Relaxed structures: Cu2SiTe3

The Si and Cu atoms of Cu2SiTe3 were arranged in different patterns on the sites that they share. All patterns used one cell of 12 atoms with 6 of these sites, and the atoms and the lattice relaxed.

Cu2SiTe3 (Cc), relaxed in r2SCAN (VASP):
{"group": "Cc", "cell": {"a": 7.227, "b": 12.597, "c": 7.245, "beta": 108.97}, "sites": [["Cu", "4a", 0.0013, 0.0852, 0.0015], ["Cu", "4a", 0.4875, 0.2471, 0.9967], ["Si", "4a", 0.4788, 0.0849, 0.4814], ["Te", "4a", 0.1105, 0.0847, 0.375], ["Te", "4a", 0.1144, 0.2524, 0.8686], ["Te", "4a", 0.1203, 0.416, 0.3668]]}
